Relaxed structures: Hf4Al3

One point defect at a time was put into Hf4Al3: Hf vacancy (15-fold site); C interstitial. The perfect cell has 28 atoms. Its lattice was held, and the atoms relaxed.

Hf4Al3 (Cmmm), relaxed in r2SCAN (VASP):
{"group": "Cmmm", "cell": {"a": 5.325, "b": 9.224, "c": 5.405}, "sites": [["Al", "2b", 0, 0.5, 0], ["Al", "4e", 0.25, 0.25, 0], ["Hf", "4j", 0, 0.333, 0.5], ["Hf", "4k", 0, 0, 0.26]]}

A neutral Hf vacancy (15-fold site) in Hf4Al3 (Cmmm), 28-atom cell, relaxed in r2SCAN (VASP):
{"group": "Fmm2", "cell": {"a": 10.651, "b": 10.809, "c": 18.447}, "sites": [["Al", "8b", 0.25, 0.25, 0.2497], ["Al", "8c", 0, 0.2468, 0.4999], ["Al", "16e", 0.1246, 0.2492, 0.8751], ["Al", "16e", 0.126, 0.2452, 0.625], ["Hf", "4a", 0, 0, 0.4163], ["Hf", "4a", 0, 0, 0.5831], ["Hf", "4a", 0, 0, 0.9206], ["Hf", "8c", 0, 0.1198, 0.75], ["Hf", "8c", 0, 0.1221, 0.2529], ["Hf", "8d", 0.2439, 0, 0.165], ["Hf", "8d", 0.249, 0, 0.8335], ["Hf", "16e", 0.246, 0.122, 0.4985]]}

A neutral Hf vacancy (15-fold site) in Hf4Al3 (Cmmm), 28-atom cell, relaxed in PBEsol (Quantum ESPRESSO):
{"group": "Fmm2", "cell": {"a": 10.611, "b": 10.725, "c": 18.378}, "sites": [["Al", "8b", 0.25, 0.25, 0.2497], ["Al", "8c", 0, 0.2481, 0.4999], ["Al", "16e", 0.1247, 0.2493, 0.8752], ["Al", "16e", 0.1258, 0.2464, 0.6251], ["Hf", "4a", 0, 0, 0.4163], ["Hf", "4a", 0, 0, 0.5831], ["Hf", "4a", 0, 0, 0.92], ["Hf", "8c", 0, 0.1201, 0.7499], ["Hf", "8c", 0, 0.1223, 0.2527], ["Hf", "8d", 0.2443, 0, 0.1651], ["Hf", "8d", 0.2489, 0, 0.8335], ["Hf", "16e", 0.2461, 0.1222, 0.4987]]}

A neutral C interstitial in Hf4Al3 (Cmmm), 28-atom cell, relaxed in r2SCAN (VASP):
29
Lattice="-5.3253 0 -5.4047 5.3253 0 -5.4047 5.3253 -9.2237 0" pbc="T T T"
Hf 5.438 -9.057 -9.454
Hf 2.65 -4.597 -9.459
Hf 2.683 -7.719 -8.182
Hf -0.002 -3.062 -8.177
Hf 2.652 -1.55 -8.152
Hf 5.19 -6.058 -8.054
Hf 2.653 -4.586 -6.853
Hf 0.001 -0.024 -6.848
Al 1.331 -6.918 -5.794
Al 4.011 -6.946 -5.458
Al -0.033 -4.587 -5.505
Al -1.331 -2.306 -5.471
Al -2.63 -0.025 -5.505
Al 6.657 -6.918 -5.443
Al 5.304 -4.596 -5.416
Al 1.337 -2.319 -5.443
Al 3.994 -2.306 -5.431
Al 2.684 -0.016 -5.416
Hf 0.012 -0.015 -4.055
Hf 2.55 -4.778 -4.049
C 1.331 -6.918 -3.833
Hf 5.305 -6.117 -2.777
Hf 2.665 -1.55 -2.772
Hf 0.01 -3.061 -2.747
Hf 2.798 -7.778 -2.649
Hf 2.661 -4.587 -1.443
Hf 0.009 -0.026 -1.449
Al 3.977 -6.89 -0.053
Al 1.326 -2.293 -0.039

A neutral C interstitial in Hf4Al3 (Cmmm), 28-atom cell, relaxed in PBEsol (Quantum ESPRESSO):
29
Lattice="-5.3053 0 -5.3625 5.3053 0 -5.3625 5.3053 -9.1891 0" pbc="T T T"
Hf 5.429 -9.006 -9.381
Hf 2.639 -4.58 -9.388
Hf 2.682 -7.697 -8.123
Hf 0 -3.05 -8.111
Hf 2.64 -1.544 -8.085
Hf 5.162 -6.032 -7.987
Hf 2.65 -4.563 -6.797
Hf -0.002 -0.024 -6.789
Al 1.326 -6.892 -5.784
Al -0.03 -4.573 -5.459
Al -2.622 -0.021 -5.459
Al 3.991 -6.92 -5.408
Al 6.632 -6.892 -5.409
Al 5.281 -4.578 -5.37
Al -1.326 -2.297 -5.424
Al 1.333 -2.313 -5.398
Al 3.979 -2.297 -5.382
Al 2.677 -0.016 -5.37
Hf 2.529 -4.777 -4.019
Hf 0.014 -0.015 -4.026
C 1.326 -6.892 -3.821
Hf 5.276 -6.086 -2.761
Hf 0.013 -3.051 -2.722
Hf 2.653 -1.544 -2.748
Hf 2.796 -7.752 -2.625
Hf 2.654 -4.57 -1.426
Hf 0.003 -0.032 -1.435
Al 3.967 -6.864 -0.045
Al 1.32 -2.281 -0.035
